Relaxed structures: ScAgBr4

Sheets with different numbers of (100) layers were taken from layered ScAgBr4, stacked as in the bulk. Indices refer to the conventional cell of the ordered crystal (P2/m). On the hexagonal axes of the simpler crystal in which Sc and Ag aren't told apart, (100) is of the type {0001}. Each sheet stands free in vacuum, and its atoms and in-plane lattice relaxed.

A sheet of ScAgBr4 (P2/m), 1 layer, relaxed in PBE+D3(BJ) (VASP):
6
Lattice="7.055 0 0 0 3.8971 0 0 0 16.1493" pbc="T T F"
Br 6.093 1.949 6.471
Br 2.173 0 6.596
Sc 0 0 8.075
Ag 3.528 1.949 8.075
Br 4.882 0 9.553
Br 0.962 1.949 9.678

A sheet of ScAgBr4 (P2/m), 2 layers, relaxed in PBE+D3(BJ) (VASP):
12
Lattice="7.0281 0 0 0 3.8941 0 0 0 22.3504" pbc="T T F"
Br 6.046 1.947 6.458
Br 2.174 0 6.577
Sc 0.001 0 8.047
Ag 3.501 1.947 8.112
Br 4.872 0 9.565
Br 0.971 1.947 9.637
Br 5.927 1.947 12.713
Br 2.026 0 12.785
Ag 3.397 1.947 14.239
Sc 6.897 0 14.304
Br 4.724 0 15.773
Br 0.852 1.947 15.892
